Computed properties of Ti2TaAlC2 (P63/mmc)

The starting structure is that of Ti3AlC2 (P6_3/mmc), with 1/3 of the Ti replaced by Ta in one ordered arrangement.

VASP relaxed the cell in PBEsol, with PBE PAW potentials (C, Al, Ti_sv, Ta_pv), a 520 eV cutoff, Gaussian smearing of 0.1 eV. A copy was also relaxed with the machine-learned potential PET-OMat-S.

Computing times, on virtual CPUs of a shared server
Method | k-points | One run
PBEsol (VASP) | 11×11×2 | not given
r2SCAN (GPAW) | 11×11×2 | 3.9 min on 8 CPUs
PET-OMat-S | n/a | under 1 s on 1 CPU
One run is the wall time to compute the 12-atom cell from scratch, at fixed geometry with those k-points, plus any analysis of its bands, orbitals and charges, which differs between methods.

The density of states is a broadened average over interpolated bands, and can be 20% or more from the value at the Fermi level itself. The formation energy's elemental references include diamond-cubic C. The k-mesh alone can make changes of about 3% in the density of states, so its trend here is hardly resolved.

data_Ti2TaAlC2
_symmetry_space_group_name_H-M 'P63/mmc'
_symmetry_Int_Tables_number 194
_cell_length_a 3.089
_cell_length_b 3.089
_cell_length_c 18.511
_cell_angle_alpha 90
_cell_angle_beta 90
_cell_angle_gamma 120
loop_
_atom_site_label
_atom_site_fract_x
_atom_site_fract_y
_atom_site_fract_z
C1 0.3333 0.6667 0.0718
Al1 0 0 0.25
Ti1 0.6667 0.3333 0.1297
Ta1 0 0 0

At 0 K, PET-OMat-S finds no imaginary vibration in a supercell of 48 atoms.

Property | Method and value
Formation energy (eV/atom) | PBEsol gives −0.812, PET-OMat-S gives −0.781
Volume per atom (Å³) | PBEsol gives 12.75, PET-OMat-S gives 13.11
Bulk modulus (GPa) | PET-OMat-S gives 168
Density of states within 0.4 eV of E_F (states/eV per atom) | PBEsol gives 0.35

It has no band gap in PBEsol, and the states at the Fermi level are mainly Ti d and Ta d.